Tetragonal YNi2Sb2 from first principles

The starting structure is a calculated one from the Open Quantum Materials Database.

r2SCAN: meta-GGA DFT (our DFT code), gave the structure
HSE06: hybrid DFT (our DFT code), at the r2SCAN geometry
PBEsol: plane-wave DFT (our DFT code), relaxed for itself
MACE-MPA-0: machine-learned potential, relaxed for itself

Computing times, on virtual CPUs of a shared AMD EPYC server
Method | k-points | One run
r2SCAN (our DFT code) | 7×7×3 | 49 s on 1 CPU
r2SCAN (VASP) | 7×7×3 | not given
PBEsol (our DFT code) | 7×7×3 | 25 s on 1 CPU
OFR2 (VASP) | 7×7×3 | not given
r2SCAN+rVV10 (our DFT code) | 7×7×3 | 68 s on 2 CPUs
HSE06 (our DFT code) | 7×7×3 | 77 s on 6 CPUs
MACE-MPA-0 | n/a | under 1 s on 1 CPU
PBEsol+DMFT (w2dynamics) | 8×8×4 | not given
One run is the wall time to compute the 10-atom cell from scratch, at fixed geometry with those k-points, plus any analysis of its bands, orbitals and charges, which differs between methods. DMFT's k-points and times are for primitive cells, which can have fewer atoms, and one run covers its bands and all the iterations of its loop.

The properties listed below are for a state with no moment on Ni. HSE06 tends to make a metal's bands too wide and its moments too large, so a GGA is often nearer to measurement. The density of states is a broadened average over interpolated bands, and can be 20% or more from the value at the Fermi level itself.

The crystal is tetragonal (P4/nmm). Its primitive cell in extended XYZ format, in Å:
10
Lattice="4.3797 0 0 0 4.3797 0 0 0 10.0008" pbc="T T T"
Ni 0 0 0
Ni 2.19 2.19 0
Ni 2.19 0 6.271
Ni 0 2.19 3.73
Y 2.19 0 2.325
Y 0 2.19 7.675
Sb 0 0 5
Sb 2.19 2.19 5
Sb 2.19 0 8.728
Sb 0 2.19 1.273

Formation energy (eV/atom): r2SCAN gives −0.608, PBEsol gives −0.614, MACE-MPA-0 gives −0.574
Volume per atom (Å³): r2SCAN gives 19.18, PBEsol gives 18.77, MACE-MPA-0 gives 19.58
Density of states at E_F (states/eV per atom): r2SCAN gives 0.40, HSE06 gives 0.31, PBEsol gives 0.41
Highest phonon at Γ (cm⁻¹): PBEsol gives 263, MACE-MPA-0 gives 235

It has no band gap in r2SCAN. It has none in HSE06 either. Dynamical mean-field theory (PBEsol+DMFT in w2dynamics; U = 8.5 eV and J = 0.93 eV on Ni d; a static U of 2 eV on Sb p) describes the paramagnet at 600 K. Such results depend on U and J, and some true Mott insulators stay metals. The paramagnet is a Fermi liquid. It has a mass enhancement of 1.2 and no large unscreened d moment.

At 0 K, PBEsol finds it unstable, with imaginary vibration at the zone centre (down to 28i cm⁻¹).